Relaxed structures: Ba2SrSeO6

In Ba2SrSeO6, every Sr atom was replaced by Mg or Ca. Each began in the structure of Ba2SrSeO6, and the atoms and the lattice relaxed within its symmetry.

Ba2SrSeO6 (Fm-3m), relaxed in r2SCAN:
{"group": "Fm-3m", "cell": {"a": 8.378}, "sites": [["Ba", "8c", 0.25, 0.25, 0.25], ["O", "24e", 0, 0, 0.2838], ["Se", "4b", 0, 0, 0.5], ["Sr", "4a", 0, 0, 0]]}

Ba2SrSeO6 (Fm-3m), relaxed in r2SCAN+D4:
{"group": "Fm-3m", "cell": {"a": 8.358}, "sites": [["Ba", "8c", 0.25, 0.25, 0.25], ["O", "24e", 0, 0, 0.2835], ["Se", "4b", 0, 0, 0.5], ["Sr", "4a", 0, 0, 0]]}

Ba2MgSeO6 (Fm-3m), relaxed in r2SCAN+D4:
{"group": "Fm-3m", "cell": {"a": 7.946}, "sites": [["Ba", "8c", 0.25, 0.25, 0.25], ["Mg", "4a", 0, 0, 0], ["O", "24e", 0, 0, 0.2698], ["Se", "4b", 0, 0, 0.5]]}

Ba2CaSeO6 (Fm-3m), relaxed in r2SCAN:
{"group": "Fm-3m", "cell": {"a": 8.203}, "sites": [["Ba", "8c", 0.25, 0.25, 0.25], ["Ca", "4a", 0, 0, 0], ["O", "24e", 0, 0, 0.2785], ["Se", "4b", 0, 0, 0.5]]}

Ba2CaSeO6 (Fm-3m), relaxed in r2SCAN+D4:
{"group": "Fm-3m", "cell": {"a": 8.182}, "sites": [["Ba", "8c", 0.25, 0.25, 0.25], ["Ca", "4a", 0, 0, 0], ["O", "24e", 0, 0, 0.2782], ["Se", "4b", 0, 0, 0.5]]}

Ba2CaSeO6 (Fm-3m), held on the lattice of Ba2SrSeO6, relaxed in r2SCAN:
{"group": "Fm-3m", "cell": {"a": 8.378}, "sites": [["Ba", "8c", 0.25, 0.25, 0.25], ["Ca", "4a", 0, 0, 0], ["O", "24e", 0, 0, 0.2805], ["Se", "4b", 0, 0, 0.5]]}

Ba2CaSeO6 (Fm-3m), held on the lattice of Ba2SrSeO6, relaxed in PBEsol:
{"group": "Fm-3m", "cell": {"a": 8.33}, "sites": [["Ba", "8c", 0.25, 0.25, 0.25], ["Ca", "4a", 0, 0, 0], ["O", "24e", 0, 0, 0.2789], ["Se", "4b", 0, 0, 0.5]]}

Ba2CaSeO6 (Fm-3m), held on the lattice of Ba2SrSeO6, relaxed in r2SCAN+D4:
{"group": "Fm-3m", "cell": {"a": 8.358}, "sites": [["Ba", "8c", 0.25, 0.25, 0.25], ["Ca", "4a", 0, 0, 0], ["O", "24e", 0, 0, 0.2802], ["Se", "4b", 0, 0, 0.5]]}

Ba2CaSeO6 (Fm-3m), held on the lattice of Ba2SrSeO6, relaxed in HSE06:
{"group": "Fm-3m", "cell": {"a": 8.355}, "sites": [["Ba", "8c", 0.25, 0.25, 0.25], ["Ca", "4a", 0, 0, 0], ["O", "24e", 0, 0, 0.2819], ["Se", "4b", 0, 0, 0.5]]}
